Relaxed structures: Si2CGe

Films of Si2CGe with (100) faces were cut to different thicknesses. Each has the bulk's composition, and bare surfaces. Indices refer to the conventional cell of the ordered crystal (Pmn21). The in-plane lattice was held at the bulk's, and all atoms relaxed.

The (100) surface of Si2CGe (Pmn21), 5.0 Å film, relaxed in PBE:
12
Lattice="6.3982 0 0 0 5.6193 0 0 0 16.3415" pbc="T T F"
Ge 5.919 2.234 5.893
Si 5.276 5.589 6.483
C 3.656 4.816 6.739
Si 3.754 3.008 6.819
Si 2.819 0.101 8.171
C 2.701 2.072 8.171
Si 0.705 2.426 8.171
Ge 0.489 4.846 8.171
Si 3.754 3.008 9.523
C 3.656 4.816 9.603
Si 5.276 5.589 9.859
Ge 5.919 2.234 10.449
